Relaxed structures: CaCdO2

In CaCdO2, every Ca atom was replaced by Zn, Sr or Pb. Each began in the structure of CaCdO2, and the atoms and the lattice relaxed within its symmetry.

SrCdO2 (P4/mmm), unstable to distortion according to a learned potential, relaxed in PBEsol (GPAW):
{"group": "P4/mmm", "cell": {"a": 3.486, "c": 4.89}, "sites": [["Cd", "1a", 0, 0, 0], ["O", "1b", 0, 0, 0.5], ["O", "1c", 0.5, 0.5, 0], ["Sr", "1d", 0.5, 0.5, 0.5]]}

PbCdO2 (P4/mmm), unstable to distortion according to a learned potential, relaxed in PBEsol (GPAW):
{"group": "P4/mmm", "cell": {"a": 3.503, "c": 4.943}, "sites": [["Cd", "1a", 0, 0, 0], ["O", "1b", 0, 0, 0.5], ["O", "1c", 0.5, 0.5, 0], ["Pb", "1d", 0.5, 0.5, 0.5]]}

SrCdO2 (P4/mmm), held on the lattice of CaCdO2, relaxed in PBEsol (GPAW):
{"group": "P4/mmm", "cell": {"a": 3.345, "c": 4.717}, "sites": [["Cd", "1a", 0, 0, 0], ["O", "1b", 0, 0, 0.5], ["O", "1c", 0.5, 0.5, 0], ["Sr", "1d", 0.5, 0.5, 0.5]]}
